Relaxed structures: HfCoNiSi2

One point defect at a time was put into HfCoNiSi2: Ni-on-Co antisite; Si-on-Ni antisite; Hf vacancy. The perfect cell has 25 atoms. Its lattice was held, and the atoms relaxed.

A neutral Ni-on-Co antisite in HfCoNiSi2 (I-4m2), 25-atom cell, spin-polarized, relaxed in PBE:
{"group": "I-4", "cell": {"a": 8.357, "c": 9.706}, "sites": [["Co", "8g", 0.1007, 0.2004, 0.2494], ["Hf", "2b", 0, 0, 0.5], ["Hf", "8g", 0.1004, 0.7005, 0.0014], ["Ni", "2c", 0, 0.5, 0.25], ["Ni", "2d", 0, 0.5, 0.75], ["Ni", "8g", 0.1, 0.1997, 0.7503], ["Si", "4e", 0, 0, 0.1196], ["Si", "8g", 0.0995, 0.7004, 0.3804], ["Si", "8g", 0.1004, 0.7012, 0.6187]]}

A neutral Si-on-Ni antisite in HfCoNiSi2 (I-4m2), 25-atom cell, spin-polarized, relaxed in PBE:
{"group": "I-4", "cell": {"a": 8.357, "c": 9.706}, "sites": [["Co", "2b", 0, 0, 0.5], ["Co", "8g", 0.0947, 0.7111, 0.9977], ["Hf", "2c", 0, 0.5, 0.25], ["Hf", "8g", 0.0978, 0.1975, 0.7459], ["Ni", "8g", 0.1017, 0.6979, 0.5013], ["Si", "2a", 0, 0, 0], ["Si", "4f", 0, 0.5, 0.6303], ["Si", "8g", 0.1012, 0.2043, 0.3762], ["Si", "8g", 0.1032, 0.2073, 0.1402]]}

A neutral Hf vacancy in HfCoNiSi2 (I-4m2), 25-atom cell, relaxed in PBE:
{"group": "I-4", "cell": {"a": 8.357, "c": 9.706}, "sites": [["Co", "2c", 0, 0.5, 0.25], ["Co", "8g", 0.1019, 0.2042, 0.7451], ["Hf", "8g", 0.1017, 0.6998, 0.5], ["Ni", "2d", 0, 0.5, 0.75], ["Ni", "8g", 0.1008, 0.2032, 0.2544], ["Si", "4e", 0, 0, 0.3807], ["Si", "8g", 0.0957, 0.7069, 0.8809], ["Si", "8g", 0.0969, 0.7067, 0.1188]]}
